Relaxed structures from a DFT study of S on O's site in HfO2 (Pca21)

They can include metastable forms and reference structures, such as a clean host or a free molecule. Learned potentials proposed many of the starting structures, and made any amorphous part.

A periodic cell (Hf32O63S, charge +4), relaxed in r2SCAN:
96
Lattice="10.4923 0 0 5.2462 -10.0601 0 5.2462 0 -10.1175" pbc="T T T"
Hf 13.318 -6.226 -10.11
Hf 10.689 -3.883 -10.102
Hf 8.145 -1.233 -10.111
O 19.784 -9.933 -8.916
S 10.115 -7.436 -8.93
O 9.175 -4.806 -8.857
O 11.892 -0.271 -8.851
O 6.681 -0.086 -8.866
O 14.595 -9.902 -8.843
O 11.94 -5.226 -8.791
O 17.101 -5.226 -8.832
O 14.535 -4.867 -8.842
O 8.62 -7.36 -8.405
O 16.501 -7.875 -8.331
O 13.782 -7.251 -8.328
O 5.93 -2.821 -8.326
O 13.818 -2.162 -8.329
O 11.142 -2.993 -8.208
O 8.575 -2.122 -8.242
Hf 15.558 -6.21 -7.554
Hf 7.623 -3.792 -7.602
Hf 5.076 -1.162 -7.563
Hf 13.118 -8.976 -7.532
Hf 18.089 -9.031 -7.54
Hf 13.032 -3.811 -7.544
Hf 10.355 -1.234 -7.548
Hf 10.371 -5.646 -7.336
O 6.476 -0.124 -6.358
O 14.374 -9.879 -6.314
O 9.103 -9.829 -6.344
O 6.474 -5.201 -6.328
O 14.35 -4.85 -6.305
O 9.056 -4.64 -6.252
O 11.707 -0.171 -6.311
O 11.798 -5.055 -6.166
O 9.813 -7.093 -5.954
O 12.379 -7.793 -5.941
O 7.177 -7.858 -5.804
O 15.028 -7.209 -5.756
O 7.136 -2.802 -5.808
O 12.436 -2.76 -5.76
O 4.546 -2.151 -5.803
O 9.832 -2.092 -5.675
Hf 10.677 -8.818 -5.105
Hf 8.054 -6.185 -5.063
Hf 5.438 -3.818 -5.065
Hf 15.943 -8.857 -5.009
Hf 13.308 -6.191 -5.002
Hf 8.031 -1.169 -5.048
Hf 13.336 -1.137 -5.02
Hf 10.725 -3.713 -4.898
O 9.332 -9.834 -3.8
O 14.516 -9.841 -3.828
O 6.683 -5.22 -3.793
O 9.319 -4.84 -3.778
O 14.579 -4.809 -3.799
O 6.658 -0.154 -3.826
O 11.932 -0.142 -3.809
O 11.977 -5.172 -3.72
O 11.273 -7.81 -3.365
O 8.619 -7.218 -3.319
O 8.605 -2.19 -3.264
O 5.984 -7.894 -3.169
O 13.904 -7.181 -3.191
O 5.996 -2.851 -3.25
O 11.275 -2.836 -3.155
O 3.377 -2.146 -3.239
Hf 12.945 -8.864 -2.569
Hf 5.161 -6.125 -2.617
Hf 10.308 -1.174 -2.621
Hf 7.787 -8.893 -2.536
Hf 10.337 -6.187 -2.546
Hf 7.723 -3.857 -2.513
Hf 13.025 -3.821 -2.484
Hf 5.123 -1.153 -2.546
O 14.384 -9.872 -1.35
O 1.374 -0.412 -1.365
O 9.144 -9.883 -1.256
O 11.665 -5.186 -1.255
O 3.865 -4.958 -1.277
O 9.08 -4.843 -1.252
O 6.513 -0.169 -1.278
O 6.464 -5.272 -1.235
O 12.433 -7.838 -0.768
O 9.764 -7.239 -0.77
O 7.172 -2.893 -0.69
O 4.577 -2.216 -0.725
O 9.817 -2.119 -0.741
O 7.098 -7.974 -0.647
O 1.999 -2.956 -0.604
O 4.585 -7.263 -0.374
Hf 5.516 -9.305 -0.21
Hf 13.084 -6.065 -0.07
Hf 10.682 -8.897 -0.009
Hf 10.619 -3.817 0
Hf 8.041 -1.189 -0.031

A periodic cell (Hf64O127S, charge +4), relaxed in r2SCAN:
192
Lattice="0 10.0601 10.1175 0 10.0601 -10.1175 -10.4923 10.0601 0" pbc="T T T"
O -1.219 10.157 -8.891
O -3.889 14.883 -8.846
O -6.472 15.276 -8.835
O -1.873 12.735 -8.389
O -7.16 17.95 -8.27
Hf -5.444 13.901 -7.559
Hf -8.044 16.247 -7.576
Hf -0.194 8.838 -7.546
Hf -2.911 11.063 -7.52
O -1.423 10.25 -6.324
O -4.028 14.9 -6.323
O -6.658 15.273 -6.313
O -9.287 19.964 -6.341
O -0.704 12.991 -5.935
O -8.647 22.37 -5.935
O -0.712 7.892 -5.764
O -3.332 12.224 -5.793
O -5.952 12.919 -5.753
O -8.586 17.265 -5.771
O -3.376 17.305 -5.801
O -5.96 17.931 -5.745
Hf -7.693 13.915 -5.052
Hf -10.319 16.271 -5.066
Hf -10.332 21.324 -5.07
Hf -2.454 8.864 -5.018
Hf -5.081 11.245 -5.025
Hf -2.471 13.907 -5.024
Hf -5.08 16.252 -5.031
Hf -7.698 18.9 -4.999
O -1.204 5.245 -3.805
O -3.83 9.88 -3.784
O -1.195 10.245 -3.804
O -6.457 10.265 -3.772
O -9.092 14.89 -3.777
O -3.832 14.889 -3.789
O -6.467 15.272 -3.772
O -1.188 15.252 -3.772
O -3.841 19.914 -3.781
O -9.088 19.952 -3.814
O -6.449 20.293 -3.775
O -9.039 24.985 -3.726
O -1.891 12.88 -3.306
O -1.907 17.902 -3.276
O -9.752 22.328 -3.325
O -7.144 22.947 -3.264
O -1.913 7.892 -3.236
O -4.538 12.238 -3.238
O -7.185 12.912 -3.227
O -4.541 17.248 -3.232
O -9.779 17.256 -3.239
O -7.172 17.94 -3.209
Hf -0.122 3.931 -2.616
Hf -2.798 6.23 -2.532
Hf -5.406 8.899 -2.529
Hf -0.165 8.89 -2.527
Hf -8.012 11.221 -2.527
Hf -2.784 11.229 -2.511
Hf -5.435 13.906 -2.502
Hf -0.149 13.915 -2.506
Hf -2.808 16.231 -2.512
Hf -8.039 16.264 -2.491
Hf -5.407 18.934 -2.503
Hf -8.039 21.275 -2.521
O -1.421 5.117 -1.282
O -4.021 9.846 -1.254
O -1.406 10.225 -1.269
O -4.053 14.883 -1.258
O -1.415 15.273 -1.255
O -9.275 19.919 -1.272
O -4.015 19.947 -1.251
O -6.645 20.31 -1.26
O -6.635 10.25 -1.236
O -9.315 14.848 -1.216
O -6.683 15.257 -1.24
O -9.284 24.946 -1.23
O -3.315 7.155 -0.682
O -5.939 7.879 -0.727
O -0.713 7.852 -0.714
O -3.342 12.228 -0.714
O -6.006 12.887 -0.708
O -0.72 12.889 -0.74
O -8.592 17.237 -0.677
O -3.339 17.23 -0.711
O -5.954 17.934 -0.702
O -0.69 17.976 -0.708
O -8.578 22.286 -0.734
O -3.295 22.322 -0.733
O -5.94 22.966 -0.711
O -8.687 12.129 -0.631
O -8.521 27.249 -0.624
O -0.683 2.794 -0.36
Hf -10.257 10.791 -0.191
Hf -2.657 3.983 -0.08
Hf -5.122 6.203 0.006
Hf -7.623 8.82 0.025
Hf -2.45 8.883 0.012
Hf -5.06 11.217 0.009
Hf -7.709 13.875 0.021
Hf -2.445 13.909 0.017
Hf -5.094 16.234 0.021
Hf -10.322 16.275 0.033
Hf -2.478 18.884 0.006
Hf -7.694 18.958 -0.012
Hf -10.323 21.286 0.011
Hf -5.082 21.285 0.012
Hf -7.714 23.957 0.029
Hf -10.318 26.312 0.017
S -0.394 2.603 1.187
O -1.325 5.228 1.276
O -3.824 9.862 1.277
O -9.075 9.963 1.265
O -6.415 10.207 1.301
O -1.208 10.241 1.257
O -3.844 14.878 1.27
O -6.476 15.228 1.278
O -1.209 15.27 1.274
O -9.089 19.898 1.265
O -3.877 19.864 1.273
O -6.466 20.309 1.266
O -9.088 24.95 1.291
O -9.073 14.906 1.35
O -4.57 7.194 1.795
O -4.574 12.224 1.824
O -7.285 12.856 1.802
O -1.917 12.912 1.822
O -4.571 17.225 1.83
O -1.944 17.923 1.828
O -7.183 17.957 1.801
O -9.783 22.287 1.81
O -4.483 22.294 1.814
O -7.15 22.96 1.825
O -9.785 27.334 1.822
O -1.927 7.908 1.851
O -9.847 17.181 1.902
Hf -2.871 6.266 2.534
Hf -0.171 8.905 2.549
Hf -2.798 11.238 2.532
Hf -0.173 13.911 2.546
Hf -2.812 16.23 2.542
Hf -5.452 18.91 2.536
Hf -8.057 21.279 2.542
Hf -5.386 8.859 2.573
Hf -7.892 11.125 2.618
Hf -5.431 13.901 2.551
Hf -7.988 16.314 2.58
Hf -0.142 4.37 2.8
O -4.039 9.888 3.808
O -6.636 10.209 3.845
O -1.415 10.266 3.777
O -4.056 14.876 3.804
O -6.662 15.257 3.817
O -1.423 15.271 3.8
O -4.057 19.895 3.817
O -9.287 19.96 3.788
O -6.652 20.314 3.802
O -9.282 24.965 3.811
O -1.45 5.398 3.883
O -9.218 15.06 3.956
O -5.996 12.869 4.324
O -5.965 17.927 4.333
O -0.683 7.969 4.421
O -3.325 12.232 4.366
O -0.699 12.939 4.391
O -3.325 17.245 4.362
O -8.574 17.339 4.37
O -8.578 22.3 4.362
Hf -2.473 8.913 5.042
Hf -5.06 11.232 5.091
Hf -7.692 13.913 5.104
Hf -2.456 13.918 5.076
Hf -5.066 16.262 5.073
Hf -7.683 18.979 5.08
Hf -10.323 21.299 5.064
Hf -10.301 16.405 5.221
O -1.247 10.264 6.296
O -3.82 14.902 6.341
O -6.437 15.266 6.338
O -9.095 19.954 6.307
O -4.522 12.237 6.865
O -4.525 17.27 6.879
O -7.148 17.951 6.886
O -1.881 12.943 6.962
O -9.747 17.262 6.967
O -9.809 22.266 6.967
Hf -0.227 8.855 7.504
Hf -2.812 11.24 7.566
Hf -5.439 13.897 7.585
Hf -7.991 16.259 7.648
O -1.389 10.215 8.785
O -4.076 14.92 8.84
O -9.154 19.698 8.758
O -6.651 15.247 8.874

A periodic cell (Hf32O63S, charge +4), relaxed in r2SCAN:
96
Lattice="10.4923 0 0 5.2462 -10.0601 0 5.2462 0 -10.1175" pbc="T T T"
Hf 15.918 -8.872 -10.115
Hf 18.403 -6.162 -10.051
Hf 10.687 -3.877 -10.084
Hf 15.945 -3.787 -10.095
Hf 8.126 -1.213 -10.102
Hf 13.176 -1.24 -10.075
Hf 13.44 -6.026 -10.038
S 10.841 -7.338 -9.586
O 6.65 -0.126 -8.86
O 14.582 -9.88 -8.842
O 19.727 -9.941 -8.816
O 17.144 -5.181 -8.812
O 11.968 -5.131 -8.758
O 9.241 -4.752 -8.811
O 14.582 -4.826 -8.807
O 11.911 -0.151 -8.849
O 16.51 -7.815 -8.34
O 8.721 -7.213 -8.346
O 13.788 -7.217 -8.285
O 5.961 -2.828 -8.278
O 11.216 -2.823 -8.332
O 13.814 -2.186 -8.286
O 8.572 -2.107 -8.247
Hf 18.188 -8.875 -7.565
Hf 7.664 -3.787 -7.56
Hf 10.37 -1.188 -7.554
Hf 13.103 -8.982 -7.545
Hf 15.57 -6.208 -7.517
Hf 12.965 -3.814 -7.494
Hf 5.058 -1.207 -7.512
Hf 10.223 -5.943 -7.411
O 9.104 -9.851 -6.317
O 14.36 -9.873 -6.303
O 6.448 -5.214 -6.295
O 14.302 -4.867 -6.276
O 9.051 -4.782 -6.271
O 6.494 -0.174 -6.344
O 11.726 -0.157 -6.338
O 11.673 -5.153 -6.231
O 12.316 -7.817 -5.983
O 7.152 -7.877 -5.767
O 9.748 -7.183 -5.815
O 4.525 -2.188 -5.772
O 15.005 -7.229 -5.75
O 7.142 -2.854 -5.748
O 12.383 -2.825 -5.741
O 9.806 -2.149 -5.726
Hf 10.667 -8.876 -5.094
Hf 13.296 -1.178 -5.063
Hf 15.921 -8.891 -5.027
Hf 8.022 -6.224 -5.007
Hf 13.256 -6.218 -5.032
Hf 5.409 -3.861 -5.038
Hf 10.668 -3.814 -4.953
Hf 8.032 -1.192 -5.045
O 9.276 -9.873 -3.807
O 14.514 -9.887 -3.812
O 6.633 -5.249 -3.772
O 9.278 -4.882 -3.766
O 14.532 -4.843 -3.772
O 6.636 -0.195 -3.812
O 11.89 -0.226 -3.846
O 11.936 -5.221 -3.736
O 11.22 -7.855 -3.333
O 8.6 -2.229 -3.259
O 6 -7.936 -3.171
O 8.576 -7.228 -3.219
O 13.871 -7.239 -3.244
O 5.963 -2.877 -3.228
O 11.222 -2.91 -3.158
O 3.329 -2.178 -3.233
Hf 7.779 -8.999 -2.651
Hf 12.899 -8.897 -2.558
Hf 5.109 -6.189 -2.608
Hf 10.302 -1.234 -2.625
Hf 10.343 -6.197 -2.516
Hf 7.693 -3.885 -2.532
Hf 12.997 -3.886 -2.474
Hf 5.084 -1.196 -2.536
O 1.348 -0.302 -1.392
O 14.208 -10.001 -1.348
O 6.409 -0.184 -1.259
O 9.071 -9.829 -1.245
O 6.486 -5.301 -1.219
O 11.696 -5.221 -1.217
O 3.869 -5.018 -1.22
O 9.146 -4.724 -1.24
O 12.405 -7.857 -0.758
O 4.569 -7.481 -0.706
O 9.706 -7.196 -0.726
O 7.183 -2.91 -0.728
O 4.558 -2.206 -0.726
O 1.994 -2.916 -0.641
O 9.914 -1.973 -0.583
O 6.938 -7.766 -0.29
Hf 5.281 -9.546 -0.147

A periodic cell (Hf32O63S, charge +4), relaxed in HSE06:
96
Lattice="10.4923 0 0 5.2462 -10.0601 0 5.2462 0 -10.1175" pbc="T T T"
Hf 15.875 -3.88 -10.099
O 6.552 -0.214 -8.994
O 14.681 -9.954 -8.945
O 19.803 -9.788 -8.861
O 11.811 -5.276 -8.879
O 9.153 -4.606 -8.876
O 11.976 -0.157 -8.861
O 17.142 -5.204 -8.829
O 14.469 -5.019 -8.832
O 16.407 -7.845 -8.335
O 8.717 -7.142 -8.341
O 5.881 -2.874 -8.281
O 11.178 -2.909 -8.336
O 13.811 -2.179 -8.337
O 13.371 -7.4 -8.153
O 8.434 -1.873 -8.135
Hf 13.152 -9.56 -7.697
Hf 18.21 -8.83 -7.601
Hf 12.943 -3.863 -7.596
Hf 7.629 -3.722 -7.587
Hf 5.01 -1.169 -7.593
Hf 15.683 -6.141 -7.5
Hf 10.123 -5.839 -7.542
Hf 10.484 -1.222 -7.547
S 11.957 -7.53 -7.417
O 14.45 -9.92 -6.266
O 9.089 -9.838 -6.34
O 6.488 -5.153 -6.318
O 11.724 -5.148 -6.295
O 14.368 -4.772 -6.319
O 9.046 -4.729 -6.278
O 6.503 -0.225 -6.344
O 11.764 -0.131 -6.34
O 12.395 -7.768 -5.926
O 9.832 -7.184 -5.862
O 7.157 -7.813 -5.822
O 15.011 -7.17 -5.79
O 12.413 -2.806 -5.844
O 9.839 -2.165 -5.752
O 4.55 -2.115 -5.767
O 7.169 -2.838 -5.735
Hf 13.281 -1.162 -5.059
Hf 10.577 -8.925 -5.029
Hf 15.943 -8.851 -5.043
Hf 8.056 -6.186 -5.016
Hf 13.385 -6.039 -4.976
Hf 5.441 -3.785 -5.033
Hf 10.703 -3.811 -4.992
Hf 8.086 -1.209 -4.996
O 9.271 -9.856 -3.801
O 14.528 -9.848 -3.793
O 6.671 -5.212 -3.802
O 11.947 -5.184 -3.752
O 9.322 -4.851 -3.778
O 14.554 -4.8 -3.773
O 6.649 -0.159 -3.837
O 11.913 -0.157 -3.825
O 11.231 -7.858 -3.337
O 8.604 -7.204 -3.258
O 13.853 -7.193 -3.3
O 5.976 -7.888 -3.227
O 5.98 -2.848 -3.228
O 11.25 -2.841 -3.239
O 8.606 -2.181 -3.249
O 3.336 -2.148 -3.237
Hf 12.949 -8.869 -2.573
Hf 10.337 -1.183 -2.569
Hf 7.717 -8.881 -2.528
Hf 5.091 -6.217 -2.524
Hf 10.355 -6.202 -2.515
Hf 7.721 -3.861 -2.545
Hf 12.971 -3.828 -2.48
Hf 5.095 -1.165 -2.541
O 9.109 -9.863 -1.295
O 14.342 -9.881 -1.31
O 6.504 -5.239 -1.294
O 3.87 -4.863 -1.265
O 9.095 -4.824 -1.265
O 1.252 -0.23 -1.344
O 6.5 -0.191 -1.297
O 11.704 -5.214 -1.241
O 12.419 -7.849 -0.774
O 4.549 -7.21 -0.718
O 9.731 -7.215 -0.703
O 1.921 -2.901 -0.661
O 7.169 -2.874 -0.723
O 4.529 -2.184 -0.741
O 9.81 -2.158 -0.723
O 7.112 -7.926 -0.64
Hf 5.336 -8.998 -0.188
Hf 10.729 -8.87 -0.051
Hf 7.995 -6.174 -0.104
Hf 5.432 -3.856 -0.06
Hf 2.814 -1.209 -0.112
Hf 13.279 -6.169 -0.011
Hf 8.044 -1.191 -0.027

A periodic cell (Hf32O63S, charge +3, net moment 1 μB), relaxed in HSE06:
96
Lattice="10.4923 0 0 5.2462 -10.0601 0 5.2462 0 -10.1175" pbc="T T T"
Hf 15.897 -3.885 -10.105
O 19.803 -9.811 -8.859
O 11.846 -5.181 -8.893
O 9.164 -4.645 -8.863
O 6.616 -0.244 -8.915
O 11.948 -0.168 -8.852
O 14.61 -9.896 -8.842
O 17.155 -5.216 -8.827
O 14.489 -5.034 -8.84
O 13.167 -7.386 -8.365
O 16.41 -7.85 -8.332
O 8.698 -7.149 -8.305
O 5.883 -2.897 -8.276
O 11.18 -2.896 -8.302
O 13.808 -2.185 -8.328
O 8.512 -2.006 -8.178
S 11.586 -7.618 -8.112
Hf 18.201 -8.847 -7.592
Hf 12.95 -3.866 -7.582
Hf 7.626 -3.742 -7.575
Hf 5.028 -1.183 -7.603
Hf 13.11 -9.393 -7.509
Hf 15.688 -6.14 -7.509
Hf 10.108 -5.814 -7.483
Hf 10.435 -1.224 -7.541
O 9.111 -9.834 -6.342
O 6.459 -5.178 -6.298
O 11.702 -5.182 -6.305
O 14.333 -4.846 -6.319
O 6.493 -0.296 -6.327
O 11.762 -0.153 -6.33
O 14.439 -9.978 -6.211
O 9.006 -4.721 -6.239
O 12.413 -7.951 -5.942
O 14.973 -7.259 -5.883
O 7.143 -7.833 -5.818
O 9.785 -7.147 -5.779
O 12.421 -2.838 -5.799
O 4.531 -2.155 -5.791
O 7.15 -2.865 -5.718
O 9.834 -2.189 -5.722
Hf 10.639 -8.881 -5.071
Hf 13.301 -6.19 -5.062
Hf 13.303 -1.167 -5.056
Hf 15.938 -8.881 -5.034
Hf 8.038 -6.21 -4.989
Hf 5.398 -3.818 -5.018
Hf 10.707 -3.828 -4.97
Hf 8.07 -1.254 -4.958
O 9.287 -9.855 -3.802
O 14.541 -9.878 -3.762
O 6.643 -5.215 -3.789
O 11.939 -5.225 -3.772
O 9.304 -4.854 -3.763
O 14.52 -4.863 -3.797
O 6.657 -0.172 -3.813
O 11.913 -0.192 -3.808
O 5.984 -7.886 -3.275
O 11.23 -7.866 -3.321
O 13.854 -7.239 -3.334
O 8.589 -7.193 -3.216
O 11.24 -2.875 -3.205
O 5.967 -2.848 -3.231
O 3.348 -2.173 -3.245
O 8.606 -2.192 -3.207
Hf 12.954 -8.89 -2.555
Hf 7.723 -8.898 -2.534
Hf 5.073 -6.231 -2.54
Hf 10.358 -6.211 -2.518
Hf 7.701 -3.87 -2.537
Hf 12.98 -3.863 -2.5
Hf 5.087 -1.156 -2.531
Hf 10.348 -1.195 -2.537
O 9.105 -9.863 -1.26
O 14.346 -9.89 -1.287
O 6.485 -5.234 -1.296
O 3.873 -4.87 -1.26
O 9.105 -4.809 -1.265
O 1.257 -0.233 -1.314
O 6.491 -0.193 -1.279
O 11.72 -5.229 -1.245
O 7.101 -7.9 -0.75
O 12.404 -7.867 -0.754
O 4.523 -7.24 -0.746
O 9.74 -7.209 -0.691
O 1.935 -2.899 -0.661
O 7.169 -2.872 -0.719
O 4.546 -2.16 -0.712
O 9.818 -2.158 -0.688
Hf 5.377 -8.996 -0.162
Hf 7.996 -6.161 -0.13
Hf 10.698 -8.885 -0.021
Hf 13.287 -6.195 -0.002
Hf 5.429 -3.845 -0.04
Hf 2.818 -1.204 -0.032
Hf 8.043 -1.189 -0.014

A periodic cell (Hf32O63S, charge +2), relaxed in HSE06:
96
Lattice="10.4923 0 0 5.2462 -10.0601 0 5.2462 0 -10.1175" pbc="T T T"
Hf 18.539 -6.202 -10.115
Hf 15.896 -3.883 -10.1
O 19.798 -9.818 -8.887
O 11.865 -5.143 -8.873
O 9.183 -4.665 -8.853
O 6.638 -0.244 -8.894
O 11.933 -0.166 -8.853
O 14.573 -9.865 -8.815
O 17.165 -5.212 -8.822
O 14.495 -5.048 -8.831
O 13.037 -7.414 -8.417
O 16.396 -7.85 -8.323
S 11.39 -7.715 -8.295
O 8.679 -7.149 -8.291
O 5.888 -2.895 -8.277
O 11.191 -2.869 -8.296
O 13.821 -2.186 -8.335
O 8.536 -2.051 -8.207
Hf 18.204 -8.851 -7.598
Hf 12.962 -3.861 -7.568
Hf 7.638 -3.75 -7.571
Hf 5.045 -1.16 -7.615
Hf 10.406 -1.205 -7.55
Hf 15.698 -6.13 -7.504
Hf 10.147 -5.826 -7.477
Hf 13.062 -9.262 -7.446
O 9.119 -9.827 -6.358
O 6.466 -5.176 -6.286
O 11.711 -5.188 -6.296
O 14.34 -4.854 -6.314
O 6.488 -0.283 -6.315
O 11.766 -0.16 -6.338
O 14.431 -9.972 -6.225
O 9.011 -4.718 -6.233
O 14.989 -7.264 -5.901
O 7.156 -7.839 -5.819
O 12.425 -2.842 -5.785
O 4.534 -2.158 -5.805
O 12.485 -7.998 -5.702
O 9.797 -7.117 -5.746
O 7.147 -2.857 -5.725
O 9.835 -2.184 -5.722
Hf 10.682 -8.841 -5.075
Hf 13.288 -6.241 -5.052
Hf 13.317 -1.16 -5.068
Hf 15.938 -8.893 -5.049
Hf 8.043 -6.205 -4.991
Hf 5.391 -3.818 -5.014
Hf 10.707 -3.83 -4.968
Hf 8.064 -1.24 -4.967
O 9.294 -9.861 -3.814
O 14.541 -9.878 -3.771
O 6.651 -5.212 -3.78
O 11.933 -5.237 -3.762
O 14.53 -4.862 -3.784
O 9.301 -4.847 -3.751
O 6.655 -0.192 -3.793
O 11.911 -0.2 -3.822
O 5.974 -7.888 -3.302
O 13.846 -7.222 -3.285
O 3.347 -2.178 -3.254
O 11.19 -7.892 -3.241
O 8.581 -7.192 -3.224
O 11.238 -2.882 -3.203
O 5.96 -2.848 -3.228
O 8.602 -2.2 -3.221
Hf 7.726 -8.904 -2.561
Hf 12.94 -8.886 -2.553
Hf 5.074 -6.231 -2.538
Hf 10.339 -6.209 -2.499
Hf 7.697 -3.869 -2.529
Hf 12.982 -3.868 -2.5
Hf 10.337 -1.205 -2.547
Hf 5.083 -1.15 -2.532
O 9.094 -9.86 -1.259
O 14.322 -9.914 -1.306
O 6.466 -5.226 -1.278
O 1.259 -0.253 -1.327
O 6.474 -0.191 -1.268
O 11.712 -5.231 -1.234
O 3.866 -4.864 -1.248
O 9.086 -4.816 -1.249
O 7.093 -7.893 -0.835
O 4.496 -7.257 -0.784
O 12.398 -7.875 -0.725
O 9.723 -7.206 -0.674
O 1.934 -2.897 -0.66
O 7.164 -2.862 -0.725
O 4.545 -2.153 -0.707
O 9.812 -2.168 -0.699
Hf 5.382 -8.994 -0.206
Hf 7.96 -6.176 -0.11
Hf 10.677 -8.884 -0.012
Hf 5.428 -3.834 -0.021
Hf 2.813 -1.192 -0.012
Hf 8.035 -1.185 -0.012

A periodic cell (Hf32O63S, charge +1, net moment 1 μB), relaxed in HSE06:
96
Lattice="10.4923 0 0 5.2462 -10.0601 0 5.2462 0 -10.1175" pbc="T T T"
Hf 13.264 -6.232 -10.113
O 19.778 -9.859 -8.919
O 9.175 -4.701 -8.872
O 6.68 -0.193 -8.907
O 11.92 -0.195 -8.862
O 14.581 -9.904 -8.846
O 11.854 -5.216 -8.832
O 17.106 -5.233 -8.85
O 14.489 -4.868 -8.844
O 16.436 -7.889 -8.305
O 13.723 -7.261 -8.293
O 5.911 -2.851 -8.322
O 11.183 -2.9 -8.294
O 13.815 -2.151 -8.311
O 8.581 -7.12 -8.24
O 8.554 -2.113 -8.241
S 10.971 -7.937 -8.123
Hf 18.182 -8.872 -7.593
Hf 15.552 -6.203 -7.571
Hf 7.606 -3.797 -7.595
Hf 12.967 -3.837 -7.573
Hf 10.377 -1.21 -7.568
Hf 5.087 -1.139 -7.61
Hf 13.114 -9.053 -7.536
Hf 10.203 -5.801 -7.486
O 9.131 -9.827 -6.359
O 14.419 -9.91 -6.289
O 6.43 -5.212 -6.324
O 11.703 -5.149 -6.277
O 14.315 -4.85 -6.314
O 9.01 -4.71 -6.256
O 6.531 -0.239 -6.339
O 11.758 -0.172 -6.346
O 7.186 -7.889 -5.768
O 15.051 -7.208 -5.777
O 7.14 -2.86 -5.759
O 12.421 -2.825 -5.775
O 4.551 -2.157 -5.809
O 12.498 -7.954 -5.702
O 9.811 -7.075 -5.685
O 9.824 -2.15 -5.729
Hf 10.696 -8.834 -5.101
Hf 13.324 -1.153 -5.077
Hf 15.94 -8.891 -5.043
Hf 8.028 -6.202 -5.024
Hf 13.293 -6.219 -5.034
Hf 5.402 -3.848 -5.043
Hf 10.687 -3.809 -4.971
Hf 8.041 -1.2 -5.039
O 14.518 -9.873 -3.805
O 9.293 -9.848 -3.821
O 6.644 -5.223 -3.783
O 11.921 -5.22 -3.768
O 9.282 -4.833 -3.761
O 14.53 -4.848 -3.782
O 6.644 -0.193 -3.811
O 11.912 -0.2 -3.828
O 3.341 -2.168 -3.261
O 8.578 -2.196 -3.252
O 5.952 -7.925 -3.223
O 11.188 -7.894 -3.246
O 8.553 -7.184 -3.214
O 13.827 -7.201 -3.244
O 5.956 -2.866 -3.235
O 11.227 -2.876 -3.203
Hf 7.731 -8.909 -2.552
Hf 12.928 -8.886 -2.562
Hf 10.314 -1.197 -2.571
Hf 5.077 -6.223 -2.524
Hf 10.32 -6.21 -2.519
Hf 7.699 -3.88 -2.521
Hf 12.98 -3.864 -2.507
Hf 5.084 -1.163 -2.55
O 9.1 -9.873 -1.266
O 14.324 -9.909 -1.327
O 6.47 -5.247 -1.255
O 11.715 -5.238 -1.257
O 3.859 -4.867 -1.256
O 1.259 -0.272 -1.341
O 6.475 -0.201 -1.278
O 9.081 -4.853 -1.246
O 7.139 -7.928 -0.726
O 12.414 -7.901 -0.715
O 4.51 -7.241 -0.747
O 9.773 -7.208 -0.699
O 1.94 -2.902 -0.678
O 7.168 -2.881 -0.71
O 4.553 -2.176 -0.727
O 9.795 -2.173 -0.733
Hf 5.389 -8.994 -0.223
Hf 10.679 -8.897 -0.012
Hf 13.273 -6.206 0
Hf 5.428 -3.856 -0.029
Hf 10.645 -3.879 -0.01
Hf 2.815 -1.203 -0.005
Hf 8.039 -1.189 -0.014

A periodic cell (Hf32O63S), relaxed in HSE06:
96
Lattice="10.4923 0 0 5.2462 -10.0601 0 5.2462 0 -10.1175" pbc="T T T"
Hf 13.267 -6.236 -10.101
Hf 18.509 -6.204 -10.105
O 14.574 -9.906 -8.862
O 19.726 -9.908 -8.943
O 17.091 -5.208 -8.861
O 9.192 -4.716 -8.87
O 6.687 -0.224 -8.909
O 11.908 -0.194 -8.867
O 11.858 -5.223 -8.836
O 14.491 -4.852 -8.845
O 16.431 -7.907 -8.305
O 13.823 -7.238 -8.303
O 11.193 -2.889 -8.304
O 5.919 -2.844 -8.311
O 13.82 -2.169 -8.313
O 8.567 -2.127 -8.257
O 8.471 -7.063 -8.245
S 10.973 -8.057 -7.997
Hf 13.129 -8.999 -7.565
Hf 18.204 -8.855 -7.609
Hf 15.566 -6.203 -7.583
Hf 7.624 -3.805 -7.594
Hf 12.963 -3.847 -7.58
Hf 10.378 -1.202 -7.577
Hf 5.093 -1.117 -7.615
Hf 10.207 -5.891 -7.505
O 9.114 -9.851 -6.357
O 14.43 -9.902 -6.297
O 6.444 -5.211 -6.321
O 11.703 -5.172 -6.288
O 14.324 -4.848 -6.317
O 9.029 -4.734 -6.272
O 6.56 -0.272 -6.335
O 11.761 -0.176 -6.349
O 7.194 -7.894 -5.766
O 15.065 -7.198 -5.77
O 12.422 -2.838 -5.776
O 4.556 -2.156 -5.801
O 12.534 -7.969 -5.654
O 7.159 -2.875 -5.749
O 9.824 -2.157 -5.743
O 9.803 -7.061 -5.63
Hf 15.943 -8.892 -5.055
Hf 10.705 -8.836 -5.145
Hf 8.046 -1.19 -5.052
Hf 13.318 -1.154 -5.082
Hf 8.024 -6.195 -5.024
Hf 13.3 -6.214 -5.033
Hf 5.408 -3.845 -5.048
Hf 10.682 -3.826 -4.995
O 14.518 -9.868 -3.81
O 9.29 -9.84 -3.833
O 6.64 -5.219 -3.777
O 11.919 -5.217 -3.776
O 9.277 -4.823 -3.762
O 14.531 -4.843 -3.783
O 6.64 -0.193 -3.816
O 11.908 -0.196 -3.826
O 3.335 -2.163 -3.259
O 5.946 -7.916 -3.228
O 11.183 -7.897 -3.249
O 8.535 -7.171 -3.196
O 13.825 -7.189 -3.223
O 5.951 -2.861 -3.237
O 11.218 -2.87 -3.218
O 8.571 -2.184 -3.245
Hf 12.925 -8.885 -2.57
Hf 5.08 -1.153 -2.562
Hf 10.312 -1.185 -2.565
Hf 7.721 -8.901 -2.548
Hf 5.075 -6.217 -2.514
Hf 10.313 -6.214 -2.527
Hf 7.697 -3.872 -2.519
Hf 12.968 -3.861 -2.511
O 9.097 -9.873 -1.276
O 14.325 -9.891 -1.324
O 6.464 -5.246 -1.252
O 11.7 -5.227 -1.264
O 3.849 -4.859 -1.258
O 1.245 -0.251 -1.328
O 6.471 -0.199 -1.284
O 9.073 -4.855 -1.244
O 7.146 -7.927 -0.717
O 12.413 -7.9 -0.72
O 4.522 -7.224 -0.711
O 9.779 -7.206 -0.709
O 1.932 -2.894 -0.689
O 7.166 -2.889 -0.71
O 4.555 -2.177 -0.735
O 9.79 -2.168 -0.74
Hf 5.387 -8.973 -0.152
Hf 10.68 -8.893 -0.014
Hf 5.424 -3.858 -0.023
Hf 10.636 -3.87 -0.007
Hf 2.813 -1.201 -0.013
Hf 8.032 -1.184 -0.016
